Relaxed structures: NbW2MoSe8

One point defect at a time was put into NbW2MoSe8: Se-on-W antisite (site 1 of 2); Mo-on-W antisite (site 1 of 2). The perfect cell has 24 atoms. Its lattice was held, and the atoms relaxed.

A neutral Se-on-W antisite (site 1 of 2) in NbW2MoSe8 (Pmm2), 24-atom cell, relaxed in PBE+D3(BJ) (GPAW):
24
Lattice="-6.6294 0 0 3.3147 0 5.7413 0 12.6215 0" pbc="T T T"
Se -4.936 4.512 0.848
Se -4.936 8.107 0.848
W -4.987 12.62 0.939
W -1.676 12.62 0.937
Se -1.747 4.637 0.954
Se -1.747 7.981 0.954
W -3.383 6.309 1.834
Se -3.331 1.664 1.902
Se -0.018 1.66 1.899
Se -3.331 10.955 1.902
Se -0.018 10.959 1.899
Se 0.571 6.309 2.25
Se -3.349 4.637 3.783
Se -3.349 7.982 3.783
Mo -3.335 12.62 3.817
Mo -0.011 12.62 3.818
Se -0.062 4.497 3.899
Se -0.062 8.122 3.899
Se -1.673 1.658 4.767
Se 1.644 1.666 4.772
Nb -1.645 6.309 4.781
Nb 1.569 6.309 4.797
Se -1.673 10.961 4.767
Se 1.644 10.952 4.772

A neutral Mo-on-W antisite (site 1 of 2) in NbW2MoSe8 (Pmm2), 24-atom cell, relaxed in PBE+D3(BJ) (GPAW):
{"group": "Amm2", "cell": {"a": 12.622, "b": 6.629, "c": 11.483}, "sites": [["Mo", "2a", 0, 0, 0.3338], ["Mo", "2a", 0, 0, 0.8338], ["Mo", "2b", 0.5, 0, 0.1696], ["Nb", "4e", 0.5, 0.2475, 0.4141], ["Se", "4c", 0.1318, 0, 0.1668], ["Se", "4c", 0.1318, 0, 0.6668], ["Se", "4c", 0.3637, 0, 0.3319], ["Se", "4c", 0.3653, 0, 0.8318], ["Se", "8f", 0.1319, 0.25, 0.9166], ["Se", "8f", 0.3681, 0.2496, 0.085], ["W", "2b", 0.5, 0, 0.668], ["W", "4d", 0, 0.25, 0.5828]]}
